Relaxed structures: Ge5SiN8

In Ge5SiN8, one N atom in 16 (site 2 of 8) was replaced by C, S or Se. All runs used one cell of 28 atoms, in which the atoms and the lattice relaxed.

C substituting for N (site 2 of 8) in Ge5SiN8 (Pm), 1 in 16, spin-polarized, relaxed in PBEsol:
28
Lattice="6.0933 0 0 0 -4.0075 -6.9653 -3.0467 8.0466 0.0069" pbc="T T T"
N 1.523 -1.384 -6.776
N 4.57 -1.435 -6.748
Ge 0 -1.397 -5.762
Ge 3.046 -1.397 -5.762
Si 0.003 1.692 -5.319
Si 3.044 1.692 -5.319
N -1.523 2.491 -4.906
N 1.523 2.498 -4.846
N 0.003 0.077 -4.661
N 3.044 0.077 -4.661
N 0.002 5.114 -4.729
N 3.045 5.114 -4.729
Ge -1.523 4.235 -4.203
Ge 1.523 4.252 -4.178
Ge 0.001 -0.247 -2.85
Ge 3.046 -0.247 -2.85
N 1.523 -1.088 -2.304
N 4.57 -1.141 -2.347
C -1.523 4.04 -2.318
N 1.523 4.03 -2.323
N 0.002 1.41 -2.064
N 3.045 1.41 -2.064
Ge 1.523 2.312 -1.625
Ge 4.57 2.301 -1.602
Ge -1.523 5.519 -1.127
Ge 1.523 5.482 -1.149
N 0.013 5.568 -0.099
N 3.033 5.568 -0.099

S substituting for N (site 2 of 8) in Ge5SiN8 (Pm), 1 in 16, relaxed in PBEsol:
28
Lattice="6.1892 0 0 0 -4.0606 -7.07 -3.0946 8.1344 0.0178" pbc="T T T"
N 1.547 -1.377 -6.871
N 4.642 -1.361 -6.845
Ge 0.002 -1.389 -5.857
Ge 3.093 -1.389 -5.857
Si 0.048 1.689 -5.367
Si 3.047 1.689 -5.367
N -1.547 2.463 -5.017
N 0.038 5.134 -4.91
N 3.057 5.134 -4.91
N 1.547 2.493 -4.809
N 0.005 0.072 -4.722
N 3.089 0.072 -4.722
Ge -1.547 4.278 -4.608
Ge 1.547 4.291 -4.199
Ge -0.004 -0.273 -2.907
Ge 3.099 -0.273 -2.907
N 4.642 -1.189 -2.424
N 1.547 -1.127 -2.404
S -1.547 4.115 -2.368
N 1.547 4.07 -2.338
N 0.025 1.343 -2.007
N 3.07 1.343 -2.007
Ge 1.547 2.348 -1.636
Ge 4.642 2.092 -1.5
Ge 1.547 5.526 -1.169
Ge -1.547 5.859 -0.916
N 0.082 5.699 -0.045
N 3.013 5.699 -0.045

Se substituting for N (site 2 of 8) in Ge5SiN8 (Pm), 1 in 16, relaxed in PBEsol:
28
Lattice="6.0818 0 0 0 -4.0935 -6.984 -3.0409 8.2039 0.015" pbc="T T T"
N 0.056 1.598 -6.961
N 2.984 1.598 -6.961
N 1.52 -1.286 -6.735
N 4.561 -1.174 -6.74
Ge -1.52 4.213 -5.779
Ge -0.02 -1.389 -5.708
Ge 3.061 -1.389 -5.708
Si 0.019 1.652 -5.204
Si 3.022 1.652 -5.204
N 0.015 5.12 -4.958
N 3.026 5.12 -4.958
N -1.52 2.446 -4.88
N 1.52 2.472 -4.702
N 0.015 0.042 -4.54
N 3.025 0.042 -4.54
Ge 1.52 4.304 -4.239
Ge 0.003 -0.255 -2.722
Ge 3.038 -0.255 -2.722
Se -1.52 4.242 -2.673
N 4.561 -1.184 -2.267
N 1.52 4.116 -2.317
N 1.52 -1.081 -2.156
N 0.009 1.398 -1.903
N 3.032 1.398 -1.903
Ge 1.52 2.392 -1.568
Ge 4.561 2.291 -1.48
Ge 1.52 5.551 -1.095
Ge -1.52 5.722 -0.91
